Relaxed structures: MgPbSSe

One point defect at a time was put into MgPbSSe: S-on-Se antisite; Pb-on-Se antisite; Se-on-Pb antisite. The perfect cell has 32 atoms. Its lattice was held, and the atoms relaxed.

MgPbSSe (P-6m2), relaxed in r2SCAN+rVV10:
{"group": "P-6m2", "cell": {"a": 3.929, "c": 13.911}, "sites": [["Mg", "2h", "1/3", "2/3", 0.1089], ["Pb", "2h", "1/3", "2/3", 0.3652], ["S", "1e", "2/3", "1/3", 0], ["S", "1f", "2/3", "1/3", 0.5], ["Se", "2g", 0, 0, 0.2178]]}

MgPbSSe (P-6m2), relaxed in rVV10:
{"group": "P-6m2", "cell": {"a": 3.992, "c": 14.067}, "sites": [["Mg", "2h", "1/3", "2/3", 0.1086], ["Pb", "2h", "1/3", "2/3", 0.3651], ["S", "1e", "2/3", "1/3", 0], ["S", "1f", "2/3", "1/3", 0.5], ["Se", "2g", 0, 0, 0.2167]]}

A neutral S-on-Se antisite in MgPbSSe (P-6m2), 32-atom cell, relaxed in r2SCAN+rVV10:
{"group": "P3m1", "cell": {"a": 7.857, "c": 13.911}, "sites": [["Mg", "1a", 0, 0, 0.002], ["Mg", "1a", 0, 0, 0.784], ["Mg", "3d", 0.014, 0.507, 0.0039], ["Mg", "3d", 0.5035, 0.007, 0.786], ["Pb", "1a", 0, 0, 0.259], ["Pb", "1a", 0, 0, 0.5285], ["Pb", "3d", 0.0078, 0.5039, 0.2561], ["Pb", "3d", 0.5019, 0.0039, 0.5278], ["S", "1b", "1/3", "2/3", 0.1002], ["S", "1c", "2/3", "1/3", 0.3726], ["S", "1c", "2/3", "1/3", 0.8961], ["S", "3d", 0.1667, 0.3334, 0.3974], ["S", "3d", 0.167, 0.3339, 0.8918], ["Se", "1b", "1/3", "2/3", 0.6664], ["Se", "3d", 0.3331, 0.1666, 0.1124], ["Se", "3d", 0.3332, 0.1666, 0.6772]]}

A neutral S-on-Se antisite in MgPbSSe (P-6m2), 32-atom cell, relaxed in rVV10:
{"group": "P3m1", "cell": {"a": 7.984, "c": 14.067}, "sites": [["Mg", "1c", "2/3", "1/3", 0.001], ["Mg", "1c", "2/3", "1/3", 0.7835], ["Mg", "3d", 0.1581, 0.3163, 0.0045], ["Mg", "3d", 0.1707, 0.3415, 0.787], ["Pb", "1c", "2/3", "1/3", 0.256], ["Pb", "1c", "2/3", "1/3", 0.5263], ["Pb", "3d", 0.1641, 0.3283, 0.2573], ["Pb", "3d", 0.1673, 0.3346, 0.5288], ["S", "1a", 0, 0, 0.1019], ["S", "1b", "1/3", "2/3", 0.3787], ["S", "1b", "1/3", "2/3", 0.8942], ["S", "3d", 0.3324, 0.1662, 0.8919], ["S", "3d", 0.333, 0.1665, 0.395], ["Se", "1a", 0, 0, 0.6709], ["Se", "3d", 0.0004, 0.5002, 0.1098], ["Se", "3d", 0.5002, 0.0005, 0.6769]]}

A neutral Pb-on-Se antisite in MgPbSSe (P-6m2), 32-atom cell, spin-polarized, relaxed in r2SCAN+rVV10:
{"group": "P3m1", "cell": {"a": 7.857, "c": 13.911}, "sites": [["Mg", "1c", "2/3", "1/3", 0.7815], ["Mg", "1c", "2/3", "1/3", 0.9982], ["Mg", "3d", 0.1646, 0.3293, 0.7808], ["Mg", "3d", 0.1775, 0.355, 0.9929], ["Pb", "1a", 0, 0, 0.1226], ["Pb", "1c", "2/3", "1/3", 0.2563], ["Pb", "1c", "2/3", "1/3", 0.5221], ["Pb", "3d", 0.1624, 0.3248, 0.5323], ["Pb", "3d", 0.1751, 0.3503, 0.2653], ["S", "1b", "1/3", "2/3", 0.4311], ["S", "1b", "1/3", "2/3", 0.8848], ["S", "3d", 0.3362, 0.1681, 0.8913], ["S", "3d", 0.338, 0.169, 0.3872], ["Se", "1a", 0, 0, 0.6873], ["Se", "3d", 0.5002, 0.0004, 0.105], ["Se", "3d", 0.5003, 0.0007, 0.6727]]}

A neutral Pb-on-Se antisite in MgPbSSe (P-6m2), 32-atom cell, spin-polarized, relaxed in rVV10:
{"group": "P3m1", "cell": {"a": 7.984, "c": 14.067}, "sites": [["Mg", "1a", 0, 0, 0.7833], ["Mg", "1a", 0, 0, 0.9991], ["Mg", "3d", 0.0075, 0.5037, 0.7804], ["Mg", "3d", 0.5134, 0.0268, 0.9924], ["Pb", "1a", 0, 0, 0.26], ["Pb", "1a", 0, 0, 0.5268], ["Pb", "1b", "1/3", "2/3", 0.1155], ["Pb", "3d", 0.0049, 0.5024, 0.5308], ["Pb", "3d", 0.5059, 0.0118, 0.2643], ["S", "1c", "2/3", "1/3", 0.4242], ["S", "1c", "2/3", "1/3", 0.885], ["S", "3d", 0.1646, 0.3291, 0.3895], ["S", "3d", 0.1653, 0.3305, 0.8914], ["Se", "1b", "1/3", "2/3", 0.6849], ["Se", "3d", 0.3324, 0.1662, 0.1053], ["Se", "3d", 0.3331, 0.1665, 0.6751]]}

A neutral Se-on-Pb antisite in MgPbSSe (P-6m2), 32-atom cell, relaxed in r2SCAN+rVV10:
32
Lattice="7.8572 0 0 -3.9286 6.8045 0 0 0 13.9109" pbc="T T T"
Mg 3.923 2.192 0.004
Mg -1.969 5.391 0.005
Mg 1.957 5.391 0.005
Mg -0.006 1.834 0.281
Se 1.887 3.2 1.514
Se 5.958 3.2 1.514
Se 3.923 6.373 1.502
Se -0.006 6.658 1.533
Pb 3.923 2.211 3.384
Pb -1.936 5.481 3.536
Pb 1.924 5.481 3.536
Se -0.006 2.074 3.917
S 1.732 1.232 5.112
S 6.114 1.232 5.112
S 3.923 4.537 5.547
S -0.006 4.989 5.848
Pb 3.923 2.377 7.301
Pb -0.006 2.569 7.368
Pb -2.075 5.925 7.37
Pb 2.063 5.925 7.37
Se -2.027 3.556 9.206
Se 2.015 3.556 9.206
Se 3.923 0.092 9.429
Se -0.006 0.24 9.564
Mg 3.923 2.286 10.907
Mg -1.973 5.838 10.916
Mg 1.962 5.838 10.916
Mg -0.006 2.333 11.106
S 3.923 4.456 12.3
S -0.006 4.583 12.308
S 1.961 1.146 12.468
S 5.884 1.146 12.468

A neutral Se-on-Pb antisite in MgPbSSe (P-6m2), 32-atom cell, relaxed in rVV10:
32
Lattice="7.9845 0 0 -3.9922 6.9147 0 0 0 14.0665" pbc="T T T"
Mg 3.986 2.141 0.021
Mg -1.992 5.381 0.019
Mg 1.98 5.381 0.019
Mg -0.006 1.8 0.289
Se 3.986 6.426 1.474
Se -0.006 6.726 1.503
Se 1.905 3.198 1.55
Se 6.067 3.198 1.55
Pb 3.986 2.214 3.469
Pb -1.968 5.57 3.589
Pb 1.956 5.57 3.589
Se -0.006 2.106 3.929
S 1.761 1.248 5.188
S 6.211 1.248 5.188
S 3.986 4.601 5.558
S -0.006 5.077 5.874
Pb 3.986 2.423 7.401
Pb -0.006 2.627 7.45
Pb -2.106 6.016 7.453
Pb 2.094 6.016 7.453
Se -2.053 3.645 9.333
Se 2.041 3.645 9.333
Se 3.986 0.134 9.53
Se -0.006 0.283 9.655
Mg 3.986 2.38 11.042
Mg -2.01 6.002 11.057
Mg 1.998 6.002 11.057
Mg -0.006 2.426 11.238
S 3.986 4.553 12.432
S -0.006 4.702 12.428
S 1.99 1.221 12.574
S 5.983 1.221 12.574
